Crystal record: C9H7Sb3 (P-1)

This crystal was derived from C9H7N3 (P-1) by replacing N by Sb.

Structure relaxed by r2SCAN+D3(BJ) in our DFT code. Relaxed separately: rVV10 (our DFT code).

Computing times, on virtual CPUs of a shared AMD EPYC server
Method | k-points | One run
r2SCAN+D3(BJ) (our DFT code) | 8×4×3 | 2.8 min on 2 CPUs
r2SCAN+D3(BJ) (VASP) | 8×4×3 | not given
rVV10 (our DFT code) | 8×4×3 | 1.7 min on 2 CPUs
r2SCAN (our DFT code) | 8×4×3 | 2.1 min on 2 CPUs
HSE06+D3(BJ) (VASP) | 5×2×2 | not given
One run is the wall time to compute the 38-atom cell from scratch, at fixed geometry with those k-points, plus any analysis of its bands, orbitals and charges, which differs between methods.

An atom moved by 1.5 Å as the cell relaxed, so its bonds may not be those that it was built with. The cell's proportions changed by 41% as it relaxed. The formation energy's elemental references include diamond-cubic C. The density of states is a broadened average over interpolated bands, and can be 20% or more from the value at the Fermi level itself.

data_C9H7Sb3
_symmetry_space_group_name_H-M 'P-1'
_symmetry_Int_Tables_number 2
_cell_length_a 3.489
_cell_length_b 9.417
_cell_length_c 14.773
_cell_angle_alpha 100.24
_cell_angle_beta 90.91
_cell_angle_gamma 91.72
loop_
_atom_site_label
_atom_site_fract_x
_atom_site_fract_y
_atom_site_fract_z
H1 0.3694 0.076 0.8366
H2 0.6743 0.0992 0.1302
H3 0.0685 0.9815 0.1209
H4 0.491 0.1044 0.4473
H5 0.4913 0.3729 0.4898
H6 0.1757 0.4804 0.6114
H7 0.1554 0.3107 0.1504
C1 0.8184 0.0173 0.1605
C2 0.5368 0.1696 0.3943
C3 0.6036 0.3227 0.4243
C4 0.2097 0.5971 0.6313
C5 0.0555 0.671 0.7143
C6 0.0431 0.3826 0.2092
C7 0.0118 0.5272 0.1982
C8 0.0185 0.6242 0.1312
C9 0.0072 0.6686 0.2329
Sb1 0.9954 0.1033 0.3028
Sb2 0.51 0.6495 0.0387
Sb3 0.0363 0.8149 0.3575

Formation energy (eV/atom): r2SCAN+D3(BJ) gives 0.364, rVV10 gives 0.328
Volume per atom (Å³): r2SCAN+D3(BJ) gives 12.56, rVV10 gives 12.98
Density of states within 0.4 eV of E_F (states/eV per atom): r2SCAN+D3(BJ) gives 0.07, rVV10 gives 0.09

It has no band gap in r2SCAN+D3(BJ), and the states at the Fermi level are mainly Sb p and C p. The hybrid HSE06+D3(BJ) in our DFT code has no result, as its relaxation didn't settle in 14 steps.

In r2SCAN+D3(BJ) it is unstable against its elements.